Relaxed structures from a DFT study of As on Cu's site in Cu2O (Pn-3m)

They can include metastable forms and reference structures, such as a clean host or a free molecule. Learned potentials proposed many of the starting structures, and made any amorphous part.

A periodic cell (1 As, 35 Cu and 18 O atoms, charge -1, atomic moments summing to 0.8 μB), relaxed in r2SCAN:
54
Lattice="0 -4.2466 -8.4931 -8.4931 0 4.2466 -4.2466 8.4931 0" pbc="T T T"
As -4.266 4.105 -8.374
O -3.148 1.021 -7.414
Cu -6.125 4.22 -6.558
Cu -4.149 -2.166 -6.432
Cu -2.077 -0.038 -6.374
Cu -6.313 0.004 -6.336
Cu -4.253 1.941 -6.242
O -5.239 -1.131 -5.374
O -9.718 3.285 -5.406
O -5.35 3.087 -5.269
O -1.053 -1.05 -5.223
Cu -8.546 -0.052 -4.377
Cu -4.236 -0.049 -4.269
Cu -2.184 2.077 -4.297
Cu -10.887 2.335 -4.281
Cu -8.586 4.244 -4.328
Cu -4.264 4.187 -4.279
Cu -2.155 -2.154 -4.239
Cu -6.256 -2.079 -4.174
Cu -6.463 2.063 -4.242
O -7.522 0.957 -3.227
O -3.2 1.024 -3.196
O -7.482 5.227 -3.239
O -7.246 -3.064 -2.986
Cu -2.237 -0.168 -2.187
Cu -6.372 -0.009 -2.157
Cu -6.393 4.198 -2.167
Cu -4.392 6.224 -2.217
Cu -8.498 2.046 -2.124
Cu -4.23 2.105 -2.141
Cu -8.487 6.334 -2.137
Cu -8.381 -2.044 -1.985
Cu -10.447 4.323 -1.992
O -5.243 -0.998 -1.085
O -5.268 3.204 -1.102
O -5.54 7.146 -1.139
O -9.504 3.103 -1.021
Cu -2.086 2.23 -0.132
Cu -8.522 0.114 0.043
Cu -4.166 0.054 -0.026
Cu -6.401 2.228 -0.039
Cu -8.507 4.239 0.028
Cu -4.184 4.21 -0.003
Cu -6.593 6.193 -0.009
Cu -10.594 6.444 -0.046
O -11.699 5.349 0.942
O -3.043 1.096 0.992
O -7.556 1.322 1.03
O -7.541 5.249 1.229
Cu -6.462 0.183 2.013
Cu -10.613 4.282 1.966
Cu -8.635 6.397 2.153
Cu -8.557 1.453 2.767
O -9.517 3.201 2.928

A periodic cell (1 As, 35 Cu and 18 O atoms, atomic moments summing to 1.7 μB), relaxed in r2SCAN:
54
Lattice="0 -4.2466 -8.4931 -8.4931 0 4.2466 -4.2466 8.4931 0" pbc="T T T"
O -3.222 1.058 -7.451
Cu -4.26 2.22 -6.461
Cu -6.301 4.242 -6.454
Cu -4.222 -2.137 -6.406
Cu -6.369 0.004 -6.365
Cu -2.168 0.023 -6.376
O -5.28 -1.068 -5.36
O -1.144 -1.024 -5.279
O -9.559 3.207 -5.274
O -5.299 3.209 -5.306
Cu -4.259 -0.001 -4.274
Cu -6.358 2.151 -4.255
Cu -2.161 -2.13 -4.226
Cu -8.489 0.035 -4.23
Cu -2.125 2.125 -4.237
Cu -10.706 2.195 -4.243
As -12.735 4.246 -4.246
Cu -8.489 4.243 -4.214
Cu -4.218 4.241 -4.247
Cu -6.263 -2.028 -4.148
O -7.433 1.11 -3.189
O -3.219 1.073 -3.217
O -7.436 5.29 -3.148
O -7.303 -3.02 -3.016
Cu -2.224 -0.106 -2.236
Cu -4.315 6.237 -2.245
Cu -4.258 -2.114 -2.112
Cu -6.4 0.034 -2.119
Cu -8.492 2.142 -2.107
Cu -4.258 2.109 -2.132
Cu -6.357 4.226 -2.109
Cu -8.422 -1.995 -1.994
Cu -10.517 4.356 -2.002
O -5.433 7.268 -1.228
O -5.332 -1.033 -1.075
O -5.31 3.149 -1.054
O -9.529 3.172 -1.016
Cu -6.474 6.278 -0.096
Cu -8.523 0.006 0.007
Cu -4.265 0.011 -0.023
Cu -2.014 2.028 0.006
Cu -6.375 2.111 0.018
Cu -8.46 4.232 0.027
Cu -4.248 4.213 -0.009
Cu -10.593 6.373 -0.005
O -3.185 1.038 1.031
O -7.437 1.042 1.057
O -11.597 5.255 1.051
O -7.46 5.319 1.114
Cu -6.457 -0.002 2.217
Cu -8.479 2.028 2.213
Cu -10.584 4.201 2.151
Cu -8.517 6.39 2.163
O -9.511 3.18 3.22

A periodic cell (1 As, 35 Cu and 18 O atoms, charge +2), relaxed in HSE06:
54
Lattice="0 -4.2466 -8.4931 -8.4931 0 4.2466 -4.2466 8.4931 0" pbc="T T T"
O -3.225 1.121 -7.513
Cu -4.227 2.233 -6.467
Cu -6.27 4.258 -6.464
Cu -4.203 -2.143 -6.437
Cu -2.19 0.058 -6.418
O -5.262 -1.068 -5.388
O -1.133 -1.015 -5.366
O -5.227 3.266 -5.344
O -9.526 3.273 -5.243
Cu -4.246 0.03 -4.319
Cu -6.301 2.195 -4.291
Cu -10.686 2.261 -4.256
As -8.47 -4.235 -4.239
Cu -6.238 -2.053 -4.176
Cu -2.118 -2.077 -4.239
Cu -8.443 0.044 -4.231
Cu -2.123 2.119 -4.238
Cu -8.418 4.301 -4.191
Cu -4.175 4.257 -4.202
O -3.232 1.087 -3.211
O -7.382 1.15 -3.23
O -7.314 -3.092 -3.088
O -7.356 5.347 -3.125
Cu -2.227 -0.079 -2.204
Cu -6.394 0.031 -2.156
Cu -4.307 6.269 -2.155
Cu -4.245 -2.109 -2.108
Cu -8.405 -2.004 -2.069
Cu -8.438 2.146 -2.114
Cu -4.292 2.109 -2.12
Cu -6.332 4.241 -2.07
Cu -10.491 4.339 -2.02
O -5.377 -1.069 -1.089
O -5.385 7.371 -1.135
O -5.338 3.119 -1.006
O -9.507 3.153 -1.016
Cu -6.475 6.33 -0.061
Cu -8.546 -0.004 -0.029
Cu -4.293 -0.032 -0.035
Cu -2.011 2.004 0.02
Cu -4.265 4.221 -0.014
Cu -10.611 6.34 0.015
Cu -6.416 2.067 0.053
Cu -8.488 4.224 0.074
O -3.173 0.994 1.008
O -7.482 0.985 1.104
O -11.593 5.268 1.137
O -7.469 5.335 1.127
Cu -6.368 4.254 2.117
Cu -6.434 0.003 2.228
Cu -8.476 2.026 2.226
Cu -10.527 4.199 2.184
Cu -8.51 6.41 2.191
O -9.478 3.14 3.268

A periodic cell (1 As, 35 Cu and 18 O atoms, charge +1, net moment 1 μB), relaxed in HSE06:
54
Lattice="0 -4.2466 -8.4931 -8.4931 0 4.2466 -4.2466 8.4931 0" pbc="T T T"
O -3.225 1.112 -7.513
Cu -4.228 2.247 -6.492
Cu -4.226 -2.139 -6.417
Cu -6.364 0.007 -6.373
Cu -2.189 0.061 -6.417
Cu -6.287 4.265 -6.446
O -5.269 -1.057 -5.365
O -1.145 -1.002 -5.347
O -9.5 3.254 -5.264
O -5.225 3.256 -5.343
Cu -4.246 0.036 -4.304
Cu -10.659 2.232 -4.266
Cu -6.301 2.189 -4.295
As -8.475 -4.231 -4.237
Cu -6.243 -2.052 -4.163
Cu -2.125 -2.085 -4.239
Cu -8.446 0.048 -4.227
Cu -2.122 2.122 -4.238
Cu -8.424 4.293 -4.205
Cu -4.174 4.253 -4.213
O -7.374 1.144 -3.227
O -3.23 1.097 -3.205
O -7.307 -3.062 -3.051
O -7.367 5.338 -3.133
Cu -2.232 -0.073 -2.198
Cu -4.294 6.256 -2.176
Cu -4.243 -2.111 -2.11
Cu -6.387 0.031 -2.147
Cu -8.436 2.143 -2.12
Cu -4.292 2.113 -2.112
Cu -6.338 4.239 -2.08
Cu -8.422 -1.991 -2.05
Cu -10.486 4.335 -2.027
O -5.394 7.34 -1.173
O -5.363 -1.065 -1.085
O -9.505 3.147 -1.023
O -5.347 3.123 -1.008
Cu -6.469 6.326 -0.072
Cu -8.549 0.002 -0.019
Cu -4.288 -0.026 -0.024
Cu -2.039 2.031 0.029
Cu -4.264 4.217 -0.015
Cu -10.604 6.348 0.014
Cu -6.417 2.072 0.058
Cu -8.483 4.219 0.062
O -3.201 1.012 1.026
O -7.487 0.996 1.105
O -11.583 5.258 1.118
O -7.455 5.32 1.11
Cu -6.419 -0.003 2.211
Cu -8.478 2.014 2.249
Cu -10.53 4.199 2.182
Cu -8.485 6.402 2.173
O -9.48 3.152 3.267

A periodic cell (1 As, 35 Cu and 18 O atoms, net moment 2 μB), relaxed in HSE06:
54
Lattice="0 -4.2466 -8.4931 -8.4931 0 4.2466 -4.2466 8.4931 0" pbc="T T T"
O -3.196 1.058 -7.473
Cu -4.231 2.208 -6.47
Cu -6.273 4.247 -6.455
Cu -4.215 -2.138 -6.41
Cu -2.144 0.018 -6.396
O -5.25 -1.044 -5.371
O -1.107 -1.034 -5.315
O -9.551 3.228 -5.286
O -5.266 3.208 -5.319
Cu -4.237 0.037 -4.291
Cu -10.693 2.209 -4.262
Cu -6.335 2.152 -4.273
As -8.491 -4.244 -4.246
Cu -2.129 -2.118 -4.248
Cu -6.235 -2.032 -4.182
Cu -8.478 0.028 -4.242
Cu -4.208 4.242 -4.241
Cu -8.473 4.264 -4.236
O -7.393 1.09 -3.217
O -3.224 1.108 -3.201
O -7.407 5.305 -3.174
O -7.271 -3.04 -3.055
Cu -2.244 -0.078 -2.206
Cu -4.323 6.269 -2.201
Cu -6.368 0.014 -2.137
Cu -8.45 2.113 -2.13
Cu -4.282 2.133 -2.118
Cu -6.362 4.232 -2.113
Cu -8.489 6.369 -2.125
Cu -8.409 -2.021 -2.046
Cu -10.489 4.324 -2.042
O -5.461 7.288 -1.192
O -5.324 -1.06 -1.076
O -9.509 3.137 -1.047
O -5.337 3.158 -1.031
Cu -6.499 6.28 -0.067
Cu -8.525 0.006 -0.008
Cu -4.261 -0.017 -0.013
Cu -2.041 2.042 0.012
Cu -10.614 2.122 -0.002
Cu -6.397 2.097 0.024
Cu -8.497 4.211 0.04
Cu -4.253 4.221 -0.007
Cu -10.603 6.365 -0.002
O -3.183 1.022 1.036
O -7.467 1.041 1.068
O -11.626 5.282 1.067
O -7.486 5.293 1.12
Cu -10.587 4.231 2.148
Cu -6.368 4.247 2.121
Cu -6.45 0.003 2.196
Cu -8.5 2.037 2.226
Cu -8.52 6.386 2.161
O -9.535 3.191 3.224

A periodic cell (1 As, 35 Cu and 18 O atoms, charge -1, net moment 1 μB), relaxed in HSE06:
54
Lattice="0 -4.2466 -8.4931 -8.4931 0 4.2466 -4.2466 8.4931 0" pbc="T T T"
O -3.153 1.013 -7.337
Cu -6.348 4.209 -6.378
Cu -4.245 -2.135 -6.341
Cu -2.06 -0.075 -6.323
Cu -6.363 -0.01 -6.35
Cu -4.235 2.005 -6.217
O -9.638 3.119 -5.411
O -5.325 -1.093 -5.27
O -1.003 -1.119 -5.227
O -5.344 3.125 -5.248
Cu -10.698 2.107 -4.266
Cu -8.573 4.147 -4.327
Cu -6.362 -2.153 -4.168
Cu -2.118 -2.187 -4.2
Cu -4.222 -0.065 -4.208
Cu -8.493 0.101 -4.203
Cu -2.11 2.038 -4.17
Cu -6.39 2.082 -4.163
Cu -4.293 4.248 -4.234
O -7.493 5.167 -3.25
O -7.387 -3.228 -3.125
O -3.106 0.899 -3.119
O -7.409 1.034 -3.049
Cu -6.361 4.173 -2.166
Cu -8.42 -2.165 -2.067
Cu -2.098 -0.442 -2.103
Cu -4.148 2.034 -2.113
Cu -8.466 6.304 -2.144
Cu -6.297 -0.043 -2.044
Cu -8.501 2.11 -2.028
Cu -10.599 4.24 -2.048
Cu -4.537 6.306 -1.997
O -5.21 3.173 -1.113
O -5.2 -1.105 -1.005
O -9.574 3.163 -0.97
O -0.878 0.793 -0.929
Cu -6.431 6.25 -0.383
As -4.636 7.827 -0.123
Cu -4.136 -0.005 0.031
Cu -6.297 2.147 -0.037
Cu -2.102 2.301 0.023
Cu -4.189 4.227 0.02
Cu -10.634 6.404 0.022
Cu -8.472 0.014 0.062
Cu -8.469 4.231 0.059
O -7.415 1.172 1.04
O -7.348 5.331 1.032
O -11.821 5.426 1.044
O -3.124 1.119 1.088
Cu -6.389 0.031 2.054
Cu -8.472 2.324 2.101
Cu -10.71 4.418 2.096
Cu -8.476 6.36 2.059
O -9.587 3.45 3.145

A periodic cell (1 As, 35 Cu and 18 O atoms, charge -2), relaxed in HSE06:
54
Lattice="0 -4.2466 -8.4931 -8.4931 0 4.2466 -4.2466 8.4931 0" pbc="T T T"
O -3.168 1.053 -7.261
Cu -6.095 3.766 -6.965
Cu -4.196 -2.127 -6.297
Cu -2.077 -0.064 -6.276
Cu -4.285 2.059 -6.167
O -9.592 3.079 -5.406
O -5.327 -1.063 -5.311
O -1.004 -1.103 -5.182
O -5.431 3.148 -5.182
Cu -8.582 4.133 -4.307
Cu -2.136 -2.174 -4.174
Cu -6.345 -2.1 -4.183
Cu -4.264 -0.049 -4.204
Cu -8.516 0.086 -4.173
Cu -2.194 2.004 -4.154
Cu -10.657 2.104 -4.202
Cu -4.326 4.241 -4.239
Cu -6.431 2.082 -4.113
O -7.538 5.191 -3.237
O -7.357 -3.13 -3.104
O -3.178 0.889 -3.067
O -7.422 1.002 -3.012
Cu -2.074 -0.433 -2.135
Cu -4.173 2.059 -2.058
Cu -10.637 4.247 -2.068
Cu -6.377 4.228 -2.147
Cu -4.498 6.301 -2.105
Cu -8.467 6.351 -2.114
Cu -8.407 -2.103 -2.044
Cu -6.272 -0.019 -1.994
Cu -8.558 2.076 -2.041
O -5.213 3.244 -1.087
O -0.879 0.848 -1.026
O -9.676 3.096 -1.004
O -5.143 -1.033 -0.948
Cu -6.432 6.301 -0.321
As -4.6 7.796 -0.315
Cu -6.272 2.182 -0.019
Cu -8.569 4.151 0.026
Cu -10.584 6.417 0.006
Cu -8.449 0.019 0.102
Cu -4.085 0.061 0.122
Cu -2.079 2.263 0.077
Cu -4.189 4.297 0.052
O -7.427 5.243 0.964
O -11.765 5.383 0.97
O -7.369 1.183 1.053
O -3.043 1.118 1.214
Cu -8.465 6.321 2.033
Cu -6.351 0.026 2.078
Cu -8.471 2.334 2.107
Cu -6.401 4.211 2.092
Cu -10.705 4.401 2.089
O -9.614 3.446 3.175

A periodic cell (1 As, 35 Cu and 18 O atoms, charge +2), relaxed in DD-RSH-CAM:
54
Lattice="0 -4.2466 -8.4931 -8.4931 0 4.2466 -4.2466 8.4931 0" pbc="T T T"
O -3.225 1.13 -7.507
Cu -4.229 2.228 -6.463
Cu -6.276 4.257 -6.457
Cu -4.204 -2.145 -6.437
Cu -2.184 0.057 -6.419
O -5.26 -1.067 -5.387
O -1.128 -1.016 -5.361
O -5.23 3.261 -5.353
O -9.538 3.271 -5.246
Cu -4.245 0.028 -4.316
Cu -10.677 2.249 -4.254
Cu -6.304 2.193 -4.288
As -8.471 -4.235 -4.239
Cu -6.245 -2.056 -4.182
Cu -2.119 -2.081 -4.241
Cu -8.445 0.039 -4.233
Cu -2.122 2.12 -4.238
Cu -8.422 4.298 -4.195
Cu -4.178 4.255 -4.208
O -7.385 1.144 -3.228
O -3.229 1.088 -3.209
O -7.333 -3.111 -3.109
O -7.36 5.346 -3.128
Cu -2.219 -0.072 -2.197
Cu -6.39 0.032 -2.153
Cu -4.303 6.278 -2.152
Cu -4.245 -2.109 -2.109
Cu -8.41 -2.013 -2.073
Cu -8.442 2.144 -2.115
Cu -4.288 2.112 -2.119
Cu -6.337 4.239 -2.073
Cu -10.499 4.333 -2.027
O -5.373 -1.069 -1.088
O -5.367 7.388 -1.115
O -5.336 3.125 -1.008
O -9.509 3.153 -1.019
Cu -6.468 6.331 -0.055
Cu -8.543 -0.001 -0.024
Cu -4.29 -0.028 -0.031
Cu -2.022 2.016 0.018
Cu -4.264 4.226 -0.011
Cu -10.61 6.344 0.018
Cu -6.413 2.069 0.05
Cu -8.488 4.226 0.071
O -3.162 0.996 1.011
O -7.48 0.992 1.114
O -11.597 5.27 1.133
O -7.469 5.333 1.127
Cu -6.367 4.255 2.118
Cu -6.429 0.005 2.222
Cu -8.476 2.031 2.221
Cu -10.532 4.2 2.185
Cu -8.508 6.412 2.192
O -9.478 3.132 3.262

A periodic cell (1 As, 35 Cu and 18 O atoms, charge +1, net moment 1 μB), relaxed in DD-RSH-CAM:
54
Lattice="0 -4.2466 -8.4931 -8.4931 0 4.2466 -4.2466 8.4931 0" pbc="T T T"
O -3.204 1.083 -7.481
Cu -4.226 2.218 -6.47
Cu -6.247 4.222 -6.456
Cu -4.205 -2.155 -6.42
Cu -6.359 0.011 -6.37
Cu -2.162 0.043 -6.39
O -5.247 -1.053 -5.395
O -1.132 -1.022 -5.324
O -5.239 3.21 -5.319
O -9.572 3.253 -5.273
Cu -4.237 0.031 -4.297
Cu -6.314 2.149 -4.272
As -8.468 -4.239 -4.244
Cu -2.142 -2.109 -4.244
Cu -6.225 -2.029 -4.18
Cu -8.437 0.03 -4.234
Cu -10.712 2.256 -4.234
Cu -4.159 4.245 -4.245
Cu -8.476 4.293 -4.223
O -7.389 1.12 -3.203
O -3.221 1.113 -3.207
O -7.403 5.316 -3.156
O -7.254 -3.003 -3.017
Cu -2.24 -0.074 -2.202
Cu -4.291 6.264 -2.195
Cu -4.24 -2.11 -2.11
Cu -6.356 0.027 -2.143
Cu -8.46 2.134 -2.131
Cu -4.263 2.126 -2.104
Cu -6.366 4.241 -2.087
Cu -8.426 -2.004 -2.036
Cu -10.476 4.338 -2.025
O -5.45 7.276 -1.212
O -5.324 -1.042 -1.062
O -9.505 3.14 -1.024
O -5.33 3.146 -1.033
Cu -6.489 6.301 -0.056
Cu -8.562 0.012 0.008
Cu -4.242 -0.026 0
Cu -1.987 1.997 -0.001
Cu -10.61 2.126 0.007
Cu -6.403 2.111 0.033
Cu -4.276 4.235 -0.006
Cu -10.584 6.373 0.018
Cu -8.486 4.228 0.058
O -3.139 1.013 1.038
O -7.475 1.044 1.08
O -11.592 5.278 1.091
O -7.474 5.317 1.148
Cu -6.479 0.038 2.233
Cu -8.487 2.047 2.225
Cu -10.555 4.215 2.154
Cu -8.509 6.422 2.179
O -9.507 3.178 3.242

A periodic cell (1 As, 35 Cu and 18 O atoms, net moment 2 μB), relaxed in DD-RSH-CAM:
54
Lattice="0 -4.2466 -8.4931 -8.4931 0 4.2466 -4.2466 8.4931 0" pbc="T T T"
O -3.194 1.071 -7.471
Cu -4.233 2.215 -6.478
Cu -6.26 4.243 -6.474
Cu -4.217 -2.142 -6.41
Cu -2.149 0.027 -6.386
O -5.246 -1.044 -5.373
O -1.107 -1.029 -5.312
O -9.558 3.223 -5.291
O -5.271 3.206 -5.33
Cu -4.238 0.044 -4.298
Cu -6.332 2.14 -4.281
Cu -10.703 2.225 -4.259
Cu -4.204 4.237 -4.251
As -8.492 -4.245 -4.245
Cu -2.138 -2.111 -4.247
Cu -6.236 -2.032 -4.188
Cu -8.477 0.022 -4.243
Cu -8.478 4.265 -4.238
O -7.395 1.091 -3.214
O -3.229 1.11 -3.203
O -7.408 5.303 -3.174
O -7.259 -3.023 -3.036
Cu -2.244 -0.072 -2.209
Cu -4.317 6.266 -2.207
Cu -6.36 0.011 -2.147
Cu -8.456 2.112 -2.134
Cu -4.276 2.135 -2.115
Cu -6.37 4.235 -2.103
Cu -8.489 6.369 -2.125
Cu -8.415 -2.017 -2.04
Cu -10.489 4.318 -2.04
O -5.474 7.271 -1.211
O -5.322 -1.058 -1.076
O -9.505 3.135 -1.046
O -5.335 3.157 -1.034
Cu -6.498 6.279 -0.061
Cu -8.53 0.011 0.003
Cu -4.255 -0.017 -0.01
Cu -2.032 2.027 0.009
Cu -10.614 2.122 -0.002
Cu -6.4 2.109 0.031
Cu -8.496 4.204 0.048
Cu -4.254 4.228 -0.005
Cu -10.594 6.358 -0.003
O -3.175 1.027 1.041
O -7.461 1.043 1.08
O -11.626 5.278 1.063
O -7.49 5.292 1.123
Cu -10.583 4.222 2.137
Cu -6.368 4.247 2.121
Cu -6.463 0.007 2.216
Cu -8.498 2.029 2.233
Cu -8.518 6.389 2.16
O -9.537 3.179 3.221

A periodic cell (36 Cu and 18 O atoms), relaxed in DD-RSH-CAM:
54
Lattice="0 -4.2466 -8.4931 -8.4931 0 4.2466 -4.2466 8.4931 0" pbc="T T T"
O -3.171 1.062 -7.408
Cu -4.228 -2.121 -6.373
Cu -6.366 4.235 -6.357
Cu -2.115 -0.005 -6.345
Cu -4.251 2.106 -6.349
O -5.304 -1.068 -5.317
O -1.062 -1.065 -5.273
O -5.335 3.147 -5.292
O -9.592 3.179 -5.341
Cu -6.371 -2.117 -4.253
Cu -8.528 4.23 -4.27
Cu -4.282 4.242 -4.254
Cu -8.493 -4.226 -4.231
Cu -2.135 -2.142 -4.238
Cu -8.512 0.03 -4.226
Cu -4.243 -0.02 -4.239
Cu -10.628 2.123 -4.248
Cu -6.393 2.104 -4.21
Cu -2.137 2.116 -4.23
O -7.435 -3.157 -3.177
O -3.184 1.04 -3.169
O -7.456 5.275 -3.199
O -7.445 1.054 -3.129
Cu -8.494 -2.11 -2.101
Cu -6.353 0 -2.092
Cu -2.112 -0.004 -2.102
Cu -8.514 2.126 -2.088
Cu -4.236 2.117 -2.117
Cu -6.373 4.235 -2.137
Cu -10.635 4.257 -2.119
Cu -8.486 6.354 -2.128
Cu -4.26 6.388 -2.129
O -5.267 -1.058 -1.053
O -5.287 3.203 -1.071
O -9.587 3.194 -1.047
O -5.299 7.435 -1.035
Cu -8.497 0.024 0.018
Cu -4.205 0.008 0.006
Cu -6.362 2.158 -0.007
Cu -2.116 2.164 0.001
Cu -8.509 4.249 0.009
Cu -4.229 4.256 0.007
Cu -10.615 6.391 -0.012
Cu -6.367 6.369 0.015
O -11.714 5.338 1.022
O -7.442 1.118 1.058
O -3.145 1.077 1.069
O -7.432 5.303 1.067
Cu -6.39 0.03 2.107
Cu -8.509 2.18 2.121
Cu -6.368 4.243 2.124
Cu -10.649 4.296 2.102
Cu -8.51 6.365 2.111
O -9.579 3.249 3.174

A periodic cell (1 As, 35 Cu and 18 O atoms, charge -2), relaxed in HSE06:
54
Lattice="0 -4.2466 -8.4931 -8.4931 0 4.2466 -4.2466 8.4931 0" pbc="T T T"
O -3.139 1.053 -7.307
Cu -6.152 3.886 -6.855
Cu -4.212 -2.118 -6.311
Cu -2.081 -0.066 -6.296
Cu -4.271 2.024 -6.215
O -9.575 3.129 -5.417
O -5.332 -1.072 -5.29
O -1.027 -1.112 -5.197
O -5.408 3.087 -5.211
Cu -8.55 4.157 -4.31
Cu -4.332 4.199 -4.253
Cu -2.133 -2.174 -4.165
Cu -6.354 -2.11 -4.164
Cu -4.255 -0.061 -4.189
Cu -8.518 0.093 -4.198
Cu -2.178 1.987 -4.15
Cu -10.66 2.136 -4.248
Cu -6.421 2.049 -4.123
O -7.508 5.188 -3.216
O -7.359 -3.147 -3.085
O -3.152 0.868 -3.056
O -7.429 0.99 -3.019
Cu -2.067 -0.437 -2.079
Cu -4.164 2.047 -2.067
Cu -10.63 4.238 -2.051
Cu -6.359 4.224 -2.126
Cu -8.452 6.34 -2.1
Cu -4.401 6.37 -2.063
Cu -8.428 -2.124 -2.043
Cu -6.285 -0.035 -2.002
Cu -8.55 2.065 -2.037
O -5.206 3.223 -1.083
O -5.168 -1.059 -0.955
O -0.852 0.876 -0.986
O -9.663 3.086 -0.997
As -4.611 7.822 -0.255
Cu -6.458 6.361 -0.241
Cu -6.282 2.165 -0.029
Cu -2.088 2.294 0.037
Cu -8.561 4.149 0.031
Cu -4.177 4.284 0.038
Cu -10.608 6.397 0.003
Cu -8.471 0.003 0.093
Cu -4.104 0.055 0.082
O -7.394 1.174 1.035
O -7.429 5.24 0.982
O -11.808 5.374 0.958
O -3.073 1.149 1.155
Cu -8.465 6.338 2.037
Cu -6.361 0.036 2.056
Cu -8.473 2.33 2.091
Cu -6.404 4.202 2.108
Cu -10.718 4.409 2.064
O -9.607 3.46 3.135

A periodic cell (1 As, 35 Cu and 18 O atoms, charge -1, net moment 1 μB), relaxed in DD-RSH-CAM:
54
Lattice="0 -4.2466 -8.4931 -8.4931 0 4.2466 -4.2466 8.4931 0" pbc="T T T"
O -3.14 1.051 -7.391
Cu -4.188 -2.146 -6.368
Cu -2.086 -0.062 -6.355
Cu -6.287 4.189 -6.394
Cu -4.232 2.009 -6.234
O -9.628 3.15 -5.378
O -5.287 -1.104 -5.305
O -1.038 -1.086 -5.223
O -5.339 3.106 -5.227
Cu -10.808 2.216 -4.32
Cu -8.548 4.189 -4.309
Cu -2.116 -2.172 -4.2
Cu -6.338 -2.127 -4.186
Cu -4.203 -0.073 -4.235
Cu -8.514 0.078 -4.198
Cu -2.127 2.039 -4.182
Cu -6.403 2.083 -4.154
Cu -4.304 4.242 -4.227
O -7.476 5.213 -3.224
O -7.355 -3.146 -3.087
O -3.147 0.927 -3.131
O -7.435 1.033 -3.063
Cu -8.447 -2.127 -2.056
Cu -2.063 -0.399 -2.113
Cu -4.184 2.045 -2.111
Cu -6.371 4.2 -2.137
Cu -8.451 6.325 -2.119
Cu -6.32 -0.03 -2.044
Cu -8.509 2.106 -2.041
Cu -10.593 4.275 -2.043
Cu -4.447 6.319 -1.96
O -5.248 3.168 -1.097
O -5.207 -1.094 -1.016
O -9.592 3.15 -0.997
O -0.812 0.774 -0.913
Cu -6.44 6.264 -0.308
As -4.624 7.793 -0.082
Cu -4.117 -0.017 -0.003
Cu -6.322 2.142 -0.028
Cu -2.061 2.216 -0.005
Cu -4.197 4.208 0.024
Cu -10.62 6.389 0.005
Cu -8.495 0.011 0.075
Cu -8.491 4.189 0.06
O -7.424 1.155 1.033
O -11.784 5.388 1.018
O -3.077 1.068 1.058
O -7.41 5.274 1.069
Cu -6.411 0.04 2.08
Cu -8.482 2.293 2.104
Cu -6.366 4.195 2.128
Cu -10.699 4.366 2.071
Cu -8.495 6.345 2.095
O -9.606 3.405 3.162

A periodic cell (1 As, 35 Cu and 18 O atoms, charge -2), relaxed in DD-RSH-CAM:
54
Lattice="0 -4.2466 -8.4931 -8.4931 0 4.2466 -4.2466 8.4931 0" pbc="T T T"
O -3.144 1.035 -7.302
Cu -6.143 3.901 -6.854
Cu -4.232 -2.111 -6.307
Cu -2.085 -0.065 -6.283
Cu -4.269 2.032 -6.225
O -9.553 3.133 -5.404
O -5.35 -1.077 -5.284
O -1.024 -1.104 -5.192
O -5.395 3.078 -5.19
Cu -8.523 4.168 -4.316
Cu -4.316 4.192 -4.253
Cu -2.132 -2.187 -4.191
Cu -6.372 -2.116 -4.17
Cu -4.276 -0.057 -4.199
Cu -8.521 0.097 -4.187
Cu -2.18 1.999 -4.161
Cu -10.655 2.138 -4.236
Cu -6.418 2.052 -4.111
O -7.5 5.206 -3.213
O -7.359 -3.138 -3.068
O -3.18 0.892 -3.089
O -7.433 0.997 -3.018
Cu -2.085 -0.405 -2.097
Cu -4.173 2.064 -2.077
Cu -10.632 4.231 -2.056
Cu -6.356 4.229 -2.129
Cu -8.465 6.34 -2.104
Cu -4.376 6.356 -2.084
Cu -8.441 -2.122 -2.039
Cu -6.291 -0.029 -2.001
Cu -8.548 2.068 -2.037
O -5.208 3.229 -1.079
O -5.162 -1.046 -0.962
O -0.846 0.85 -0.979
O -9.658 3.089 -1.005
As -4.604 7.808 -0.282
Cu -6.44 6.338 -0.218
Cu -6.283 2.172 -0.029
Cu -2.09 2.277 0.034
Cu -8.563 4.146 0.023
Cu -4.184 4.28 0.047
Cu -10.586 6.397 -0.006
Cu -8.462 0.009 0.087
Cu -4.12 0.07 0.082
O -11.767 5.351 0.938
O -7.382 1.167 1.027
O -7.448 5.218 0.996
O -3.104 1.158 1.158
Cu -8.469 6.327 2.049
Cu -6.374 0.026 2.08
Cu -8.475 2.314 2.104
Cu -6.41 4.198 2.113
Cu -10.697 4.398 2.062
O -9.605 3.466 3.153
